BaPbS2 (P21/c)

This crystal was modelled from BaSnS2 (P21/c) by replacing Sn by Pb.

Method
The geometry is from r2SCAN (VASP, 520 eV cutoff) under symmetry constraints. Single-point runs followed with the hybrid HSEsol (VASP). Values from PBE (VASP) follow a separate relaxation.

Computing times, on virtual CPUs of a shared server
Method | k-points | One run
r2SCAN (VASP) | 4×2×4 | not given
r2SCAN (GPAW) | 4×2×4 | 26 min on 8 CPUs
PBE (VASP) | 4×2×4 | not given
GLLB-SC (GPAW) | 4×2×4 | 10 min on 2 CPUs
HSEsol (VASP) | 2×1×2 | not given
One run is the wall time to compute the 16-atom cell from scratch, at fixed geometry with those k-points, plus any analysis of its bands, orbitals and charges, which differs between methods.

The HSEsol k-mesh misses a band edge, which was reached by a step of 0.11 eV along the r2SCAN bands. Spin-orbit coupling is left out of the properties listed below, though the crystal holds Pb. The formation energy's elemental references include the S8 molecule.

Properties
Method | Band gap (eV) | Formation energy (eV/atom) | Volume per atom (Å³) | Harmonic-mean electron mass (m_e)
r2SCAN | 1.93 | −1.561 | 31.21 | 0.288
HSEsol | 2.21 | n/a | n/a | n/a
PBE | 1.63 | −1.340 | 31.55 | n/a

In r2SCAN the gap is direct; the valence edge is mainly S p and Pb s. GLLB-SC in the program GPAW disagrees on the band gap, giving 2.93 eV. Local-orbital LDA in the program SIESTA disagrees on the volume per atom, giving 28.84 Å³.

Experiment
A sample of this composition has been made, with a cell that fits Fm-3m (Wu et al., 2024).

Stability
At 0 K, the machine-learned potential PET-OMat-S finds no imaginary vibration in a supercell of 64 atoms.

Structure
The crystal is monoclinic, P21/c (No. 14), with a = 6.266 Å, b = 12.642 Å, c = 6.306 Å, β = 91.3°. Its sites are S 4e (0.491, 0.1492, 0.190), 4e (0.051, 0.8761, 0.255); Pb 4e (0.510, 0.3653, 0.251); Ba 4e (0.010, 0.6260, 0.256). Ba has 6 S at 3.15 to 3.18 Å; Pb has 6 S at 2.75 to 3.61 Å.